Relaxed structures: Ga4Se3S

One point defect at a time was put into Ga4Se3S: S vacancy; Se-on-S antisite; Ga interstitial. The perfect cell has 32 atoms. Its lattice was held, and the atoms relaxed.

A neutral S vacancy in Ga4Se3S (P3m1), 32-atom cell, relaxed in PBE+D3(BJ) (GPAW):
{"group": "P3m1", "cell": {"a": 7.472, "c": 15.827}, "sites": [["Ga", "1a", 0, 0, 0.1697], ["Ga", "1a", 0, 0, 0.3243], ["Ga", "1c", "2/3", "1/3", 0.6818], ["Ga", "1c", "2/3", "1/3", 0.8365], ["Ga", "3d", 0.0004, 0.5002, 0.3228], ["Ga", "3d", 0.0005, 0.5002, 0.1679], ["Ga", "3d", 0.156, 0.3121, 0.8362], ["Ga", "3d", 0.1642, 0.3283, 0.6788], ["S", "3d", 0.0026, 0.5013, 0.8981], ["Se", "1a", 0, 0, 0.5987], ["Se", "1c", "2/3", "1/3", 0.0927], ["Se", "1c", "2/3", "1/3", 0.399], ["Se", "3d", 0.1656, 0.3313, 0.0921], ["Se", "3d", 0.1672, 0.3343, 0.3996], ["Se", "3d", 0.5006, 0.0012, 0.6047]]}

A neutral Se-on-S antisite in Ga4Se3S (P3m1), 32-atom cell, relaxed in PBE+D3(BJ) (GPAW):
{"group": "P3m1", "cell": {"a": 7.472, "c": 15.827}, "sites": [["Ga", "1a", 0, 0, 0.1713], ["Ga", "1a", 0, 0, 0.3257], ["Ga", "1c", "2/3", "1/3", 0.6761], ["Ga", "1c", "2/3", "1/3", 0.831], ["Ga", "3d", 0.1674, 0.3348, 0.676], ["Ga", "3d", 0.1691, 0.3381, 0.8306], ["Ga", "3d", 0.5001, 0.0003, 0.3258], ["Ga", "3d", 0.5003, 0.0006, 0.1714], ["S", "3d", 0.0002, 0.5001, 0.8966], ["Se", "1a", 0, 0, 0.6012], ["Se", "1a", 0, 0, 0.9051], ["Se", "1c", "2/3", "1/3", 0.095], ["Se", "1c", "2/3", "1/3", 0.402], ["Se", "3d", 0.1666, 0.3333, 0.4018], ["Se", "3d", 0.167, 0.3339, 0.0957], ["Se", "3d", 0.5002, 0.0005, 0.5998]]}

A neutral Ga interstitial in Ga4Se3S (P3m1), 32-atom cell, relaxed in PBE+D3(BJ) (GPAW):
{"group": "P3m1", "cell": {"a": 7.472, "c": 15.827}, "sites": [["Ga", "1a", 0, 0, 0.6906], ["Ga", "1a", 0, 0, 0.8441], ["Ga", "1b", "1/3", "2/3", 0.1579], ["Ga", "1b", "1/3", "2/3", 0.3113], ["Ga", "1c", "2/3", "1/3", 0.5013], ["Ga", "3d", 0.0028, 0.5014, 0.839], ["Ga", "3d", 0.0077, 0.5038, 0.6842], ["Ga", "3d", 0.3269, 0.1635, 0.3187], ["Ga", "3d", 0.3309, 0.1654, 0.1643], ["S", "1b", "1/3", "2/3", 0.9047], ["S", "3d", 0.3362, 0.1681, 0.904], ["Se", "1a", 0, 0, 0.0875], ["Se", "1a", 0, 0, 0.3995], ["Se", "1b", "1/3", "2/3", 0.6024], ["Se", "3d", 0.0054, 0.5027, 0.3929], ["Se", "3d", 0.3291, 0.1646, 0.6098], ["Se", "3d", 0.5024, 0.0047, 0.0877]]}
